Relaxed structures: PbCd5S2Se4

In PbCd5S2Se4, every Cd atom was replaced by Mg, Zn or Hg. Each began in the structure of PbCd5S2Se4, and the atoms and the lattice relaxed within its symmetry.

PbCd5S2Se4 (Cm), relaxed in PBEsol (VASP):
{"group": "Cm", "cell": {"a": 18.696, "b": 4.273, "c": 8.726, "beta": 101.29}, "sites": [["Cd", "2a", 0.1644, 0.5, 0.3351], ["Cd", "2a", 0.3393, 0, 0.189], ["Cd", "2a", 0.3393, 0, 0.6705], ["Cd", "2a", 0.494, 0.5, 0.0058], ["Cd", "2a", 0.4976, 0.5, 0.4744], ["Pb", "2a", 0.1633, 0.5, 0.8114], ["S", "2a", 0.0701, 0.5, 0.5043], ["S", "2a", 0.4135, 0.5, 0.2092], ["Se", "2a", 0.0795, 0.5, 0.0536], ["Se", "2a", 0.2504, 0, 0.3902], ["Se", "2a", 0.2649, 0, 0.8985], ["Se", "2a", 0.4237, 0.5, 0.708]]}

PbHg5S2Se4 (Cm), held on the lattice of PbCd5S2Se4, relaxed in PBEsol (VASP):
{"group": "Cm", "cell": {"a": 18.696, "b": 4.273, "c": 8.728, "beta": 101.35}, "sites": [["Hg", "2a", 0.0032, 0, 0.5323], ["Hg", "2a", 0.004, 0, 0.0065], ["Hg", "2a", 0.1581, 0.5, 0.7968], ["Hg", "2a", 0.1638, 0.5, 0.3174], ["Hg", "2a", 0.3358, 0, 0.6652], ["Pb", "2a", 0.335, 0, 0.193], ["S", "2a", 0.0852, 0, 0.7999], ["S", "2a", 0.4314, 0, 0.4959], ["Se", "2a", 0.0788, 0, 0.2977], ["Se", "2a", 0.2373, 0.5, 0.0894], ["Se", "2a", 0.2497, 0.5, 0.6045], ["Se", "2a", 0.4177, 0, 0.9512]]}
